Computed properties of As2Sb2SeS2Te3 (P-1)

As2Sb2SeS2Te3 was derived from Bi2Sb2S3Te3 (C2/m; itself made from Bi2Te3 by substitution) by replacing Bi by As, then replacing 33.3% of the S by Se in an ordered pattern.

Our DFT code relaxed the cell in PBE+D3(BJ), with our DFT code's soft PAW datasets, plane waves to 420 eV, Gaussian smearing of 0.02 eV. That geometry also served for the hybrid HSE06@PBE (GPAW). A copy was also relaxed with the machine-learned potential PET-OMat-S+D3(BJ).

Computing times, on virtual CPUs of a shared Intel Xeon (Granite Rapids) server
Method | k-points | One run
PBE+D3(BJ) (our DFT code) | 3×3×2 | 4.3 min on 1 CPU
HSE06@PBE (GPAW) | 2×2×1 | not given
PET-OMat-S+D3(BJ) | n/a | under 1 s on 1 CPU
One run is the wall time to compute the 20-atom cell from scratch, at fixed geometry with those k-points, plus any analysis of its bands, orbitals and charges, which differs between methods.

Spin-orbit coupling is left out of the properties listed below, though the crystal holds Te. The formation energy's elemental references include the S8 molecule.

Triclinic, P-1 (No. 2), with a = 7.981 Å, b = 8.005 Å, c = 9.722 Å, α = 101.9°, β = 90.3°, γ = 119.4°
S 2i (0.223, 0.222, 0.001), 2i (0.125, 0.040, 0.339)
Se 2i (0.362, 0.447, 0.630)
Sb 2i (0.055, 0.331, 0.802), 2i (0.432, 0.155, 0.204)
Te 2i (0.147, 0.522, 0.360), 2i (0.660, 0.031, 0.363), 2i (0.255, 0.750, 0.002)
As 2i (0.950, 0.124, 0.162), 2i (0.459, 0.651, 0.215)

Method | Band gap (eV) | Formation energy (eV/atom) | Volume per atom (Å³) | Bulk modulus (GPa)
PBE+D3(BJ) | 0.24 | −0.130 | 26.27 | n/a
HSE06@PBE | 0.58 | n/a | n/a | n/a
PET-OMat-S+D3(BJ) | n/a | −0.137 | 26.41 | 32

The PBE+D3(BJ) gap is so narrow that the bands may be crossed or inverted.

At 0 K, PET-OMat-S+D3(BJ) finds no imaginary vibration in a supercell of 80 atoms.